Relaxed structures: Ni6ZnIn

In Ni6ZnIn, the spins of the Ni atoms were started parallel, alternating in sign from one plane of Ni to the next, or absent. The atoms, the lattice and the sizes of the moments relaxed in each state.

Ni6ZnIn (P-6m2), spins ferromagnetic, relaxed in r2SCAN (VASP):
{"group": "P-6m2", "cell": {"a": 5.166, "c": 4.131}, "sites": [["In", "1d", "1/3", "2/3", 0.5], ["Ni", "3j", 0.5103, 0.0206, 0], ["Ni", "3k", 0.3389, 0.1694, 0.5], ["Zn", "1a", 0, 0, 0]]}

Ni6ZnIn (P-6m2), spins ferromagnetic, relaxed in PBEsol (VASP):
{"group": "P-6m2", "cell": {"a": 5.143, "c": 4.108}, "sites": [["In", "1d", "1/3", "2/3", 0.5], ["Ni", "3j", 0.5098, 0.0197, 0], ["Ni", "3k", 0.3381, 0.169, 0.5], ["Zn", "1a", 0, 0, 0]]}

Ni6ZnIn (P-6m2), spins alternating (0001) planes, relaxed in r2SCAN (VASP):
{"group": "P-6m2", "cell": {"a": 5.166, "c": 4.131}, "sites": [["In", "1d", "1/3", "2/3", 0.5], ["Ni", "3j", 0.5103, 0.0206, 0], ["Ni", "3k", 0.3389, 0.1694, 0.5], ["Zn", "1a", 0, 0, 0]]}

Ni6ZnIn (P-6m2), spins alternating (0001) planes, relaxed in PBEsol (VASP):
{"group": "P-6m2", "cell": {"a": 5.14, "c": 4.107}, "sites": [["In", "1d", "1/3", "2/3", 0.5], ["Ni", "3j", 0.5097, 0.0194, 0], ["Ni", "3k", 0.3379, 0.169, 0.5], ["Zn", "1a", 0, 0, 0]]}

Ni6ZnIn (P-6m2), no spin, relaxed in r2SCAN (VASP):
{"group": "P-6m2", "cell": {"a": 5.164, "c": 4.116}, "sites": [["In", "1d", "1/3", "2/3", 0.5], ["Ni", "3j", 0.5101, 0.0201, 0], ["Ni", "3k", 0.3384, 0.1692, 0.5], ["Zn", "1a", 0, 0, 0]]}

Ni6ZnIn (P-6m2), no spin, relaxed in PBEsol (VASP):
{"group": "P-6m2", "cell": {"a": 5.14, "c": 4.107}, "sites": [["In", "1d", "1/3", "2/3", 0.5], ["Ni", "3j", 0.5097, 0.0194, 0], ["Ni", "3k", 0.3379, 0.169, 0.5], ["Zn", "1a", 0, 0, 0]]}
